Relaxed structures: Mo2S2SeTe

In Mo2S2SeTe, one Te atom in 4 was replaced by P, Sb or Bi. All runs used one cell of 24 atoms, in which the atoms and the lattice relaxed.

P substituting for Te in Mo2S2SeTe (P3m1), 1 in 4, spin-polarized, relaxed in PBE+D3(BJ) (GPAW) (doubtful):
{"group": "P3m1", "cell": {"a": 6.429, "c": 12.658}, "sites": [["Mo", "1a", 0, 0, 0.7538], ["Mo", "1b", "1/3", "2/3", 0.2408], ["Mo", "3d", 0.3268, 0.1634, 0.2418], ["Mo", "3d", 0.5002, 0.0004, 0.7534], ["P", "1a", 0, 0, 0.3708], ["S", "1b", "1/3", "2/3", 0.6319], ["S", "1b", "1/3", "2/3", 0.8755], ["S", "3d", 0.3318, 0.1659, 0.6311], ["S", "3d", 0.3337, 0.1668, 0.8756], ["Se", "1a", 0, 0, 0.1055], ["Se", "3d", 0.0003, 0.5002, 0.1084], ["Te", "3d", 0.5004, 0.0008, 0.397]]}

Sb substituting for Te in Mo2S2SeTe (P3m1), 1 in 4, relaxed in PBE+D3(BJ) (GPAW):
{"group": "P3m1", "cell": {"a": 6.464, "c": 12.744}, "sites": [["Mo", "1a", 0, 0, 0.7537], ["Mo", "1b", "1/3", "2/3", 0.2382], ["Mo", "3d", 0.3304, 0.1652, 0.2378], ["Mo", "3d", 0.5, 0.0001, 0.7539], ["S", "1b", "1/3", "2/3", 0.633], ["S", "1b", "1/3", "2/3", 0.8747], ["S", "3d", 0.3332, 0.1666, 0.8747], ["S", "3d", 0.3336, 0.1668, 0.6329], ["Sb", "1a", 0, 0, 0.4016], ["Se", "1a", 0, 0, 0.1057], ["Se", "3d", 0.5005, 0.0011, 0.1065], ["Te", "3d", 0.5002, 0.0004, 0.3919]]}

Bi substituting for Te in Mo2S2SeTe (P3m1), 1 in 4, relaxed in PBE+D3(BJ) (GPAW):
{"group": "P3m1", "cell": {"a": 6.481, "c": 12.775}, "sites": [["Bi", "1a", 0, 0, 0.4095], ["Mo", "1a", 0, 0, 0.7543], ["Mo", "1b", "1/3", "2/3", 0.2368], ["Mo", "3d", 0.0002, 0.5001, 0.7546], ["Mo", "3d", 0.3306, 0.1653, 0.2361], ["S", "1b", "1/3", "2/3", 0.634], ["S", "1b", "1/3", "2/3", 0.8751], ["S", "3d", 0.3331, 0.1666, 0.875], ["S", "3d", 0.3343, 0.1671, 0.6342], ["Se", "1a", 0, 0, 0.1051], ["Se", "3d", 0.5007, 0.0013, 0.1057], ["Te", "3d", 0.5002, 0.0004, 0.3895]]}
